Relaxed structures: GaAlSe3

Films of GaAlSe3 with (11-20) faces were cut to different thicknesses. Each has the bulk's composition, and bare surfaces. The in-plane lattice was held at the bulk's, and all atoms relaxed.

GaAlSe3 (R3c), relaxed in PBEsol (GPAW):
{"group": "R3c", "cell": {"a": 6.439, "c": 17.395}, "sites": [["Al", "6a", 0, 0, 0.3492], ["Ga", "6a", 0, 0, 0.1466], ["Se", "18b", 0.0344, 0.3609, 0.4181]]}

The (11-20) surface of GaAlSe3 (R3c), 6.4 Å film, relaxed in PBEsol (GPAW):
20
Lattice="9.429 0.0003 0 -0.6337 6.8585 0 0 0 18.7656" pbc="T T F"
Se 8.241 1.147 6.642
Se 2.104 3.438 6.616
Se 5.267 5.606 6.693
Ga 6.077 0.976 7.961
Ga 0.724 2.004 7.977
Al 3.255 5.001 8.038
Al 7.418 5.845 7.98
Se 3.711 0.749 8.429
Se 0.365 6.085 8.448
Se 6.813 3.443 8.76
Se 7.13 0.014 10.006
Se 0.682 2.656 10.318
Se 3.395 4.178 10.336
Al 3.572 1.572 10.728
Al 7.735 2.416 10.786
Ga 5.76 4.405 10.805
Ga 0.407 5.433 10.788
Se 2.421 0.008 12.15
Se 5.584 2.177 12.073
Se 7.924 4.576 12.123

The (11-20) surface of GaAlSe3 (R3c), 9.7 Å film, relaxed in PBEsol (GPAW):
30
Lattice="9.429 0.0003 0 -0.6337 6.8585 0 0 0 21.9853" pbc="T T F"
Se 3.2 3.289 5.738
Se -0.101 1.645 6.008
Se 5.578 6.588 6.028
Se -0.228 5.145 7.049
Ga 1.993 1.743 7.103
Al 4.116 4.934 7.12
Al 8.285 0.043 7.369
Ga 5.363 1.023 7.937
Se 2.669 6.662 8.246
Se 5.73 3.378 8.287
Ga -0.305 4.006 9.019
Se 0.971 2.011 9.421
Se 7.125 0.405 9.565
Al 6.695 2.694 10.444
Se 3.405 4.447 10.906
Se 8.119 4.447 11.079
Al 1.981 2.694 11.541
Se 2.411 0.405 12.42
Se 5.686 2.011 12.564
Ga 4.409 4.006 12.966
Se 1.015 3.378 13.698
Se 7.383 6.662 13.739
Ga 0.648 1.023 14.048
Al 3.57 0.042 14.616
Ga 6.708 1.743 14.883
Al 8.831 4.934 14.865
Se 4.486 5.145 14.936
Se 4.613 1.645 15.978
Se 0.864 6.588 15.958
Se 7.915 3.289 16.247

The (11-20) surface of GaAlSe3 (R3c), 12.9 Å film, relaxed in PBEsol (GPAW):
40
Lattice="9.429 0.0003 0 -0.6337 6.8585 0 0 0 25.2051" pbc="T T F"
Se 2.63 3.675 6.33
Se 8.612 1.571 6.519
Se 5.465 6.156 6.663
Ga 0.743 2.985 7.625
Al 7.636 6.486 7.849
Al 3.45 5.252 7.858
Ga 5.733 1.142 8.327
Se 0.239 5.339 8.437
Se 3.416 0.709 8.589
Se 6.728 3.271 8.973
Se 0.671 2.168 10.015
Se 6.485 6.723 9.968
Se 3.336 4.183 10.06
Al 3.03 1.7 10.925
Ga 0.802 4.648 10.851
Al 7.703 2.025 10.986
Ga 5.633 4.453 11.009
Se 5.32 2.081 11.975
Se 8.04 4.292 12.023
Se 1.649 6.587 12.231
Se 1.966 3.158 12.974
Se 8.356 0.863 13.182
Se 5.003 5.51 13.23
Ga 5.95 1.024 14.197
Al 7.386 5.454 14.219
Al 2.714 5.129 14.281
Ga 1.119 1.219 14.355
Se 3.653 0.754 15.145
Se 6.802 3.293 15.237
Se 0.355 5.597 15.19
Se 6.411 6.7 16.232
Se 3.099 4.138 16.616
Se 0.556 1.91 16.768
Ga 5.416 4.571 16.878
Al 3.767 1.822 17.347
Al 7.952 3.057 17.356
Ga 0.426 6.415 17.58
Se 5.781 2.727 18.542
Se 8.296 5.001 18.686
Se 2.946 0.246 18.875
